Relaxed structures: TiRuO4

Films of TiRuO4 with (010) faces were cut to different thicknesses. Each has the bulk's composition, and bare surfaces. Indices refer to the conventional cell of the ordered crystal (Cmmm). On the tetragonal axes of the simpler crystal in which Ti and Ru aren't told apart, (010) is of the type {110}. The in-plane lattice was held at the bulk's, and all atoms relaxed.

The (010) surface of TiRuO4 (Cmmm), 6.6 Å film, spin-polarized, relaxed in r2SCAN:
12
Lattice="2.9618 0 0 0 6.4955 0 0 0 18.9082" pbc="T T F"
O 0 0 6.453
Ru 1.481 0 7.604
O 1.481 2.037 7.683
O 1.481 4.458 7.683
Ti 0 3.248 8.051
O 0 0 9.048
O 0 3.248 9.86
Ti 0 0 10.857
O 1.481 1.211 11.225
O 1.481 5.285 11.225
Ru 1.481 3.248 11.304
O 0 3.248 12.455

The (010) surface of TiRuO4 (Cmmm), 9.9 Å film, spin-polarized, relaxed in r2SCAN:
18
Lattice="2.9618 0 0 0 6.4955 0 0 0 22.1995" pbc="T T F"
O 0 0 6.535
O 1.481 2.028 7.649
O 1.481 4.467 7.649
Ru 1.481 0 7.712
Ti 0 3.248 7.948
O 0 0 9.094
O 0 3.248 9.751
Ti 0 0 11.1
O 1.481 1.267 11.1
Ru 1.481 3.248 11.1
O 1.481 5.229 11.1
O 0 3.248 12.448
O 0 0 13.105
Ti 0 3.248 14.251
Ru 1.481 0 14.487
O 1.481 2.028 14.55
O 1.481 4.467 14.55
O 0 0 15.664

The (010) surface of TiRuO4 (Cmmm), 13.2 Å film, spin-polarized, relaxed in r2SCAN:
24
Lattice="2.9618 0 0 0 6.4955 0 0 0 25.4907" pbc="T T F"
O 0 0 6.473
Ru 1.481 0 7.641
O 1.481 2.031 7.647
O 1.481 4.464 7.647
Ti 0 3.248 7.986
O 0 0 9.039
O 0 3.248 9.787
Ti 0 0 10.958
O 1.481 1.265 11.069
O 1.481 5.231 11.069
Ru 1.481 3.248 11.191
O 0 3.248 12.464
O 0 0 13.026
Ru 1.481 0 14.3
O 1.481 1.983 14.422
O 1.481 4.513 14.422
Ti 0 3.248 14.533
O 0 0 15.704
O 0 3.248 16.452
Ti 0 0 17.505
O 1.481 1.216 17.844
O 1.481 5.279 17.844
Ru 1.481 3.248 17.85
O 0 3.248 19.017
